Relaxed structures: CsBaI3

A uniaxial stress strained CsBaI3 along [001]. Positive strain is tensile. Indices refer to the conventional cell of the ordered crystal (Pnma). The atoms and the rest of the lattice relaxed, so that the only stress is the imposed one.

CsBaI3 (Pnma), -0.75% uniaxial strain along [001], relaxed in r2SCAN (VASP):
{"group": "Pnma", "cell": {"a": 9.345, "b": 5.348, "c": 20.261}, "sites": [["Ba", "4c", 0.2352, 0.25, 0.9566], ["Cs", "4c", 0.1294, 0.75, 0.6996], ["I", "4c", 0.0101, 0.75, 0.9071], ["I", "4c", 0.1315, 0.25, 0.5515], ["I", "4c", 0.1699, 0.75, 0.2937]]}

CsBaI3 (Pnma), -0.75% uniaxial strain along [001], relaxed in PBEsol (GPAW):
{"group": "Pnma", "cell": {"a": 9.095, "b": 5.261, "c": 20.064}, "sites": [["Ba", "4c", 0.2366, 0.25, 0.9566], ["Cs", "4c", 0.1306, 0.75, 0.6992], ["I", "4c", 0.0095, 0.75, 0.9074], ["I", "4c", 0.1312, 0.25, 0.5528], ["I", "4c", 0.17, 0.75, 0.2935]]}

CsBaI3 (Pnma), -1.5% uniaxial strain along [001], relaxed in r2SCAN (VASP):
{"group": "Pnma", "cell": {"a": 9.364, "b": 5.361, "c": 20.108}, "sites": [["Ba", "4c", 0.2347, 0.25, 0.9565], ["Cs", "4c", 0.1279, 0.75, 0.6998], ["I", "4c", 0.0104, 0.75, 0.9066], ["I", "4c", 0.1315, 0.25, 0.5512], ["I", "4c", 0.1695, 0.75, 0.2927]]}

CsBaI3 (Pnma), -1.5% uniaxial strain along [001], relaxed in PBEsol (GPAW):
{"group": "Pnma", "cell": {"a": 9.11, "b": 5.275, "c": 19.913}, "sites": [["Ba", "4c", 0.2362, 0.25, 0.9564], ["Cs", "4c", 0.1292, 0.75, 0.6994], ["I", "4c", 0.0098, 0.75, 0.9068], ["I", "4c", 0.1311, 0.25, 0.5526], ["I", "4c", 0.1695, 0.75, 0.2925]]}

CsBaI3 (Pnma), -2.25% uniaxial strain along [001], relaxed in r2SCAN (VASP):
{"group": "Pnma", "cell": {"a": 9.382, "b": 5.374, "c": 19.955}, "sites": [["Ba", "4c", 0.2343, 0.25, 0.9563], ["Cs", "4c", 0.1264, 0.75, 0.7], ["I", "4c", 0.0106, 0.75, 0.9061], ["I", "4c", 0.1315, 0.25, 0.551], ["I", "4c", 0.1691, 0.75, 0.2917]]}

CsBaI3 (Pnma), -2.25% uniaxial strain along [001], relaxed in PBEsol (GPAW):
{"group": "Pnma", "cell": {"a": 9.125, "b": 5.289, "c": 19.761}, "sites": [["Ba", "4c", 0.2359, 0.25, 0.9562], ["Cs", "4c", 0.1277, 0.75, 0.6998], ["I", "4c", 0.0102, 0.75, 0.9062], ["I", "4c", 0.131, 0.25, 0.5524], ["I", "4c", 0.1691, 0.75, 0.2914]]}

CsBaI3 (Pnma), -2.25% uniaxial strain along [001], other dimensions held, relaxed in r2SCAN (VASP):
{"group": "Pnma", "cell": {"a": 9.328, "b": 5.336, "c": 19.955}, "sites": [["Ba", "4c", 0.2346, 0.25, 0.9561], ["Cs", "4c", 0.1267, 0.75, 0.6997], ["I", "4c", 0.0097, 0.75, 0.9057], ["I", "4c", 0.1316, 0.25, 0.5516], ["I", "4c", 0.1693, 0.75, 0.2916]]}

CsBaI3 (Pnma), -2.25% uniaxial strain along [001], other dimensions held, relaxed in PBEsol (GPAW):
{"group": "Pnma", "cell": {"a": 9.081, "b": 5.247, "c": 19.761}, "sites": [["Ba", "4c", 0.2359, 0.25, 0.956], ["Cs", "4c", 0.128, 0.75, 0.6994], ["I", "4c", 0.0089, 0.75, 0.9056], ["I", "4c", 0.1313, 0.25, 0.5529], ["I", "4c", 0.1691, 0.75, 0.2913]]}
